Relaxed structures: RbNiCl3

Biaxial strain was applied to RbNiCl3 in the (0001) plane. Positive strain is tensile. The atoms and the rest of the lattice relaxed, so that the only stress is the imposed one.

RbNiCl3 (P63/mmc), spin-polarized, relaxed in PBE:
{"group": "P6_3/mmc", "cell": {"a": 7.111, "c": 5.977}, "sites": [["Cl", "6h", 0.1539, 0.3078, 0.25], ["Ni", "2a", 0, 0, 0], ["Rb", "2d", "1/3", "2/3", 0.75]]}

RbNiCl3 (P63/mmc), -0.75% biaxial strain in the (0001) plane, spin-polarized, relaxed in PBE:
{"group": "P6_3/mmc", "cell": {"a": 7.058, "c": 5.989}, "sites": [["Cl", "6h", 0.1547, 0.3094, 0.25], ["Ni", "2a", 0, 0, 0], ["Rb", "2d", "1/3", "2/3", 0.75]]}

RbNiCl3 (P63/mmc), -0.75% biaxial strain in the (0001) plane, spin-polarized, relaxed in r2SCAN:
{"group": "P6_3/mmc", "cell": {"a": 6.932, "c": 5.909}, "sites": [["Cl", "6h", 0.1578, 0.3155, 0.25], ["Ni", "2a", 0, 0, 0], ["Rb", "2d", "1/3", "2/3", 0.75]]}

RbNiCl3 (P63/mmc), -1.5% biaxial strain in the (0001) plane, spin-polarized, relaxed in PBE:
{"group": "P6_3/mmc", "cell": {"a": 7.005, "c": 6.002}, "sites": [["Cl", "6h", 0.1556, 0.3111, 0.25], ["Ni", "2a", 0, 0, 0], ["Rb", "2d", "1/3", "2/3", 0.75]]}

RbNiCl3 (P63/mmc), -1.5% biaxial strain in the (0001) plane, spin-polarized, relaxed in r2SCAN:
{"group": "P6_3/mmc", "cell": {"a": 6.88, "c": 5.921}, "sites": [["Cl", "6h", 0.1586, 0.3171, 0.25], ["Ni", "2a", 0, 0, 0], ["Rb", "2d", "1/3", "2/3", 0.75]]}

RbNiCl3 (P63/mmc), -2.25% biaxial strain in the (0001) plane, spin-polarized, relaxed in PBE:
{"group": "P6_3/mmc", "cell": {"a": 6.951, "c": 6.015}, "sites": [["Cl", "6h", 0.1564, 0.3127, 0.25], ["Ni", "2a", 0, 0, 0], ["Rb", "2d", "1/3", "2/3", 0.75]]}

RbNiCl3 (P63/mmc), -2.25% biaxial strain in the (0001) plane, spin-polarized, relaxed in r2SCAN:
{"group": "P6_3/mmc", "cell": {"a": 6.827, "c": 5.934}, "sites": [["Cl", "6h", 0.1594, 0.3187, 0.25], ["Ni", "2a", 0, 0, 0], ["Rb", "2d", "1/3", "2/3", 0.75]]}

RbNiCl3 (P63/mmc), -2.25% biaxial strain in the (0001) plane, other dimensions held, spin-polarized, relaxed in PBE:
{"group": "P6_3/mmc", "cell": {"a": 6.951, "c": 5.977}, "sites": [["Cl", "6h", 0.1567, 0.3134, 0.25], ["Ni", "2a", 0, 0, 0], ["Rb", "2d", "1/3", "2/3", 0.75]]}

RbNiCl3 (P63/mmc), -2.25% biaxial strain in the (0001) plane, other dimensions held, spin-polarized, relaxed in r2SCAN:
{"group": "P6_3/mmc", "cell": {"a": 6.827, "c": 5.898}, "sites": [["Cl", "6h", 0.1597, 0.3193, 0.25], ["Ni", "2a", 0, 0, 0], ["Rb", "2d", "1/3", "2/3", 0.75]]}
